Relaxed structures: Li2Sb2O3Te3

A uniaxial stress strained Li2Sb2O3Te3 along [0001]. Positive strain is tensile. Indices refer to the conventional cell of the ordered crystal (R3). The atoms and the rest of the lattice relaxed, so that the only stress is the imposed one.

Li2Sb2O3Te3 (R3), -1% uniaxial strain along [0001], relaxed in PBEsol (VASP):
{"group": "R3", "cell": {"a": 5.635, "c": 22.345}, "sites": [["Li", "3a", 0, 0, 0.1604], ["Li", "3a", 0, 0, 0.7608], ["O", "9b", 0.0169, 0.7095, 0.0983], ["Sb", "3a", 0, 0, 0.0407], ["Sb", "3a", 0, 0, 0.4714], ["Te", "9b", 0.0488, 0.3343, 0.2652]]}

Li2Sb2O3Te3 (R3), -2% uniaxial strain along [0001], relaxed in PBEsol (VASP):
{"group": "R3", "cell": {"a": 5.649, "c": 22.12}, "sites": [["Li", "3a", 0, 0, 0.2395], ["Li", "3a", 0, 0, 0.8395], ["O", "9b", 0.0427, 0.6829, 0.5685], ["Sb", "3a", 0, 0, 0.5289], ["Sb", "3a", 0, 0, 0.9598], ["Te", "9b", 0.0009, 0.3842, 0.0677]]}

Li2Sb2O3Te3 (R3), -3% uniaxial strain along [0001], relaxed in PBEsol (VASP):
{"group": "R3", "cell": {"a": 5.665, "c": 21.894}, "sites": [["Li", "3a", 0, 0, 0.2398], ["Li", "3a", 0, 0, 0.8393], ["O", "9b", 0.0427, 0.6822, 0.5686], ["Sb", "3a", 0, 0, 0.5292], ["Sb", "3a", 0, 0, 0.9603], ["Te", "9b", 0.0008, 0.3864, 0.0673]]}

Li2Sb2O3Te3 (R3), -3% uniaxial strain along [0001], other dimensions held, relaxed in PBEsol (VASP):
{"group": "R3", "cell": {"a": 5.622, "c": 21.894}, "sites": [["Li", "3a", 0, 0, 0.2395], ["Li", "3a", 0, 0, 0.8396], ["O", "9b", 0.0407, 0.6805, 0.5685], ["Sb", "3a", 0, 0, 0.5287], ["Sb", "3a", 0, 0, 0.9603], ["Te", "9b", 0.0006, 0.3835, 0.0677]]}
